Relaxed structures: CaCO3

One point defect at a time was put into CaCO3: C vacancy; O vacancy. The perfect cell has 30 atoms. Its lattice was held, and the atoms relaxed.

A neutral C vacancy in CaCO3 (R-3c), 30-atom cell, relaxed in r2SCAN (VASP):
29
Lattice="2.5106 -1.4495 -5.653 -5.0212 2.899 -5.653 7.5317 4.3484 0" pbc="T T T"
O 1.241 2.876 -9.98
C -0.037 2.944 -9.792
O -0.72 1.879 -9.542
Ca 2.419 4.341 -8.604
O 4.741 5.642 -7.295
O 1.21 1.463 -7.093
C 2.496 1.524 -7.063
O 3.111 2.665 -7.149
O 0.487 4.502 -7.133
O 3.198 0.448 -6.948
O -2.624 2.648 -6.773
O 5.863 4.851 -6.817
Ca -0.305 2.686 -5.762
Ca 4.984 2.942 -5.714
Ca -4.798 2.882 -5.6
C 2.404 4.343 -4.358
O 3.704 4.42 -4.394
O 1.312 -0.086 -4.255
O 1.802 3.208 -4.342
O 6.853 3.243 -4.322
O 1.736 5.452 -4.345
O 4.388 1.19 -4.202
C 7.555 4.324 -4.213
O -0.561 1.113 -4.039
Ca 2.45 1.456 -2.842
Ca 4.973 5.674 -2.753
O 3.832 3.093 -1.553
C 5.098 2.827 -1.49
O 5.965 3.795 -1.494

A neutral C vacancy in CaCO3 (R-3c), 30-atom cell, relaxed in PBEsol (VASP):
29
Lattice="2.5035 -1.4454 -5.6185 -5.0069 2.8908 -5.6185 7.5104 4.3361 0" pbc="T T T"
O 1.238 2.854 -9.93
C -0.044 2.934 -9.744
O -0.737 1.87 -9.502
Ca 2.411 4.285 -8.572
O 4.748 5.622 -7.262
O 1.203 1.483 -7.07
O 3.128 2.654 -7.095
O 0.536 4.509 -7.083
C 2.494 1.521 -7.027
O 3.175 0.427 -6.924
O 5.863 4.836 -6.78
O -2.615 2.634 -6.736
Ca -0.298 2.686 -5.738
Ca 4.99 2.947 -5.67
Ca -4.801 2.881 -5.577
O 1.782 3.197 -4.305
O 6.836 3.225 -4.256
C 2.403 4.325 -4.322
O 3.707 4.382 -4.338
O 1.747 5.446 -4.323
O 1.315 -0.074 -4.242
O 4.377 1.196 -4.178
C 7.535 4.315 -4.184
O -0.568 1.119 -4.032
Ca 2.441 1.448 -2.827
Ca 4.963 5.682 -2.75
C 5.071 2.824 -1.46
O 3.789 3.023 -1.508
O 5.887 3.839 -1.452

A neutral O vacancy in CaCO3 (R-3c), 30-atom cell, relaxed in r2SCAN (VASP):
29
Lattice="2.5106 -1.4495 -5.653 -5.0212 2.899 -5.653 7.5317 4.3484 0" pbc="T T T"
O -0.664 1.793 -9.895
C -0.033 2.921 -9.883
O 1.26 2.928 -9.907
O 4.41 4.088 -9.927
Ca -0.02 0.027 -8.47
Ca 2.55 4.267 -8.461
O 3.323 2.28 -7.192
C 2.64 1.172 -7.063
C -2.575 1.509 -7.054
O -1.966 2.651 -7.073
O 0.669 4.672 -7.074
O 1.343 1.319 -7.002
O 5.641 4.757 -7.049
O 3.667 5.814 -7.028
Ca 2.486 -1.296 -5.668
Ca -0.029 2.86 -5.703
Ca 5.025 2.904 -5.638
O 1.855 3.299 -4.373
C 2.519 4.408 -4.302
O -0.67 1.1 -4.231
O 4.324 1.131 -4.208
O 6.898 3.205 -4.217
C 7.52 4.334 -4.189
O 3.809 4.368 -4.242
O 1.278 0.013 -4.122
Ca 2.401 1.612 -2.8
O 3.758 2.901 -1.388
C 5.051 2.893 -1.414
O 5.689 4.016 -1.432

A neutral O vacancy in CaCO3 (R-3c), 30-atom cell, relaxed in PBEsol (VASP):
29
Lattice="2.5035 -1.4454 -5.6185 -5.0069 2.8908 -5.6185 7.5104 4.3361 0" pbc="T T T"
O 4.391 4.084 -9.87
O -0.665 1.782 -9.834
C -0.031 2.912 -9.823
O 1.265 2.919 -9.845
Ca -0.022 0.023 -8.422
Ca 2.543 4.263 -8.412
O 3.303 2.293 -7.13
C 2.636 1.173 -7.019
O 1.335 1.293 -6.96
C -2.563 1.505 -7.013
O -1.943 2.645 -7.027
O 0.669 4.651 -7.031
O 5.624 4.733 -7.009
O 3.654 5.81 -6.995
Ca -0.021 2.855 -5.661
Ca 2.481 -1.288 -5.64
Ca 5.012 2.893 -5.603
O 1.843 3.284 -4.328
C 2.51 4.396 -4.274
O -0.669 1.105 -4.204
O 4.311 1.134 -4.183
O 6.871 3.194 -4.188
C 7.498 4.324 -4.164
O 3.804 4.358 -4.226
O 1.281 0.011 -4.105
Ca 2.396 1.593 -2.783
O 3.736 2.889 -1.385
C 5.033 2.883 -1.406
O 5.672 4.01 -1.419
